Relaxed structures: AgCuNiSn

The outermost plane of Sn on both faces of a (110) film of AgCuNiSn was replaced by In, Sb or Au. The film has 16 atoms in its cell. They relaxed, at the in-plane lattice that an earlier step gave it.

A (110) film of AgCuNiSn, about 9 Å thick, relaxed in PBE:
16
Lattice="6.2751 0 0 0 4.4372 0 0 0 19.6558" pbc="T T F"
Sn 3.058 2.219 6.094
Ag 0.031 2.219 6.375
Ni 1.831 0 6.821
Cu 4.406 0 6.776
Cu 1.787 2.219 8.448
Ni 4.552 2.219 8.366
Sn 0.007 0 8.666
Ag 3.155 0 9.153
Ag 0.017 2.219 10.502
Sn 3.144 2.219 10.989
Cu 4.924 0 11.207
Ni 1.414 0 11.29
Ni 4.968 2.219 12.835
Cu 1.268 2.219 12.879
Ag 3.169 0 13.281
Sn 6.195 0 13.562

A (110) film of AgCuNiSn, about 9 Å thick, with In for the outermost Sn, relaxed in PBE:
16
Lattice="6.2751 0 0 0 4.4372 0 0 0 20.4686" pbc="T T F"
In 3.077 2.219 6.457
Ag 0.018 2.219 6.799
Ni 1.789 0 7.235
Cu 4.422 0 7.163
Ni 4.568 2.219 8.834
Cu 1.789 2.219 8.854
Sn 6.272 0 9.097
Ag 3.165 0 9.518
Ag 0.027 2.219 10.951
Sn 3.134 2.219 11.372
Ni 1.431 0 11.634
Cu 4.927 0 11.615
Ni 4.927 2.219 13.233
Cu 1.284 2.219 13.305
Ag 3.156 0 13.669
In 6.215 0 14.012

A (110) film of AgCuNiSn, about 9 Å thick, with Sb for the outermost Sn, relaxed in PBE:
16
Lattice="6.2751 0 0 0 4.4372 0 0 0 20.4686" pbc="T T F"
Sb 3.05 2.219 6.483
Ag 0.039 2.219 6.844
Ni 1.871 0 7.282
Cu 4.393 0 7.254
Ni 4.476 2.219 8.746
Cu 1.838 2.219 8.844
Sn 0.011 0 9.06
Ag 3.146 0 9.639
Ag 0.009 2.219 10.83
Sn 3.149 2.219 11.409
Cu 4.976 0 11.624
Ni 1.339 0 11.722
Cu 1.256 2.219 13.215
Ni 5.009 2.219 13.187
Ag 3.177 0 13.625
Sb 6.187 0 13.986

A (110) film of AgCuNiSn, about 9 Å thick, with Au for the outermost Sn, relaxed in PBE:
16
Lattice="6.2751 0 0 0 4.4372 0 0 0 20.4686" pbc="T T F"
Ag 6.258 2.219 6.546
Au 3.166 2.219 6.973
Cu 4.837 0 7.108
Ni 1.358 0 7.251
Cu 1.388 2.219 8.812
Ni 4.917 2.219 8.908
Ag 3.173 0 9.152
Sn 0.003 0 9.437
Sn 3.141 2.219 11.032
Ag 0.035 2.219 11.317
Ni 1.78 0 11.56
Cu 4.525 0 11.657
Ni 4.495 2.219 13.217
Cu 1.7 2.219 13.36
Au 0.029 0 13.495
Ag 3.12 0 13.923
